Relaxed structures: CrIr2

Films of CrIr2 with (10-10) faces were cut to different thicknesses. Each has the bulk's composition, and bare surfaces. The in-plane lattice was held at the bulk's, and all atoms relaxed.

The (10-10) surface of CrIr2 (P-62m), 6.2 Å film, spin-polarized, relaxed in PBEsol:
9
Lattice="7.1368 0 0 0 2.6846 0 0 0 17.4804" pbc="T T F"
Ir 4.852 0 6.621
Cr 7.134 1.342 6.704
Ir 2.552 1.342 6.889
Ir 0.967 0 8.74
Cr 3.51 0 8.74
Ir 5.699 1.342 8.74
Ir 2.552 1.342 10.592
Cr 7.134 1.342 10.777
Ir 4.852 0 10.859

The (10-10) surface of CrIr2 (P-62m), 12.4 Å film, spin-polarized, relaxed in PBEsol:
18
Lattice="7.1368 0 0 0 2.6846 0 0 0 23.6614" pbc="T T F"
Ir 4.86 0 6.609
Cr 0.008 1.342 6.729
Ir 2.567 1.342 6.86
Cr 3.529 0 8.7
Ir 0.972 0 8.786
Ir 5.681 1.342 8.753
Ir 2.505 1.342 10.579
Cr 7.13 1.342 10.806
Ir 4.865 0 10.975
Ir 1.296 0 12.686
Cr 3.562 1.342 12.855
Ir 6.073 1.342 13.082
Ir 4.54 0 14.875
Ir 2.112 1.342 14.908
Cr 7.097 0 14.962
Ir 6.136 1.342 16.801
Cr 3.576 1.342 16.932
Ir 1.291 0 17.053

The (10-10) surface of CrIr2 (P-62m), 18.5 Å film, spin-polarized, relaxed in PBEsol:
27
Lattice="7.1368 0 0 0 2.6846 0 0 0 29.8423" pbc="T T F"
Ir 4.863 0 6.609
Cr 0.013 1.342 6.729
Ir 2.571 1.342 6.857
Cr 3.528 0 8.698
Ir 0.973 0 8.79
Ir 5.68 1.342 8.753
Ir 2.503 1.342 10.581
Cr 7.129 1.342 10.806
Ir 4.859 0 10.977
Ir 1.294 0 12.681
Cr 3.565 1.342 12.867
Ir 6.072 1.342 13.076
Ir 4.55 0 14.921
Cr 7.135 0 14.921
Ir 2.127 1.342 14.921
Ir 6.072 1.342 16.766
Cr 3.565 1.342 16.975
Ir 1.294 0 17.161
Ir 4.859 0 18.866
Cr 7.129 1.342 19.037
Ir 2.503 1.342 19.261
Ir 0.973 0 21.052
Cr 3.528 0 21.145
Ir 5.68 1.342 21.09
Ir 2.571 1.342 22.985
Cr 0.013 1.342 23.113
Ir 4.863 0 23.233
